Computed properties of Ti2Nb2Si3Ge (Pmm2)

The starting structure is that of TiSi (Pmm2), with 1/2 of the Ti replaced by Nb and 1/4 of the Si replaced by Ge in one ordered arrangement.

Method
Structure relaxed by PBEsol in the program VASP. Relaxed separately: the machine-learned potential PET-OMAD-S.

Computing times, on virtual CPUs of a shared Intel Xeon server
Method | k-points | One run
PBEsol (VASP) | 8×11×5 | 4 min on 1 CPU
PET-OMAD-S | n/a | under 1 s on 1 CPU
One run is the wall time to compute the 8-atom cell from scratch, at fixed geometry with those k-points, plus any analysis of its bands, orbitals and charges, which differs between methods.

The density of states is a broadened average over interpolated bands, and can be 20% or more from the value at the Fermi level itself. A review of the runs doubts the volume per atom from PET-OMAD-S, as this method may have relaxed the cell to another structure than the given one.

Structure
The crystal is orthorhombic (Pmm2). Its primitive cell in extended XYZ format, in Å:
8
Lattice="4.5289 0 -0.0001 0 3.5679 0 0.0001 0 7.5117" pbc="T T T"
Si 2.035 0 5.694
Si 4.299 1.784 5.677
Si 4.299 1.784 1.826
Ti 2.035 1.784 7.445
Ti 4.299 0 0.008
Ge 2.035 0 1.829
Nb 4.299 0 3.733
Nb 2.035 1.784 3.835

Stability
At 0 K, PET-OMAD-S finds it unstable, with imaginary vibration in a supercell of 64 atoms (down to 67i cm⁻¹).

Properties
Property | Method and value
Formation energy (eV/atom) | PBEsol gives −0.479, PET-OMAD-S gives −0.480
Volume per atom (Å³) | PBEsol gives 15.17, PET-OMAD-S gives 15.47
Bulk modulus (GPa) | PET-OMAD-S gives 132
Density of states at E_F (states/eV per atom) | PBEsol gives 0.51

It has no band gap in PBEsol, and the states at the Fermi level are mainly Ti d and Nb d.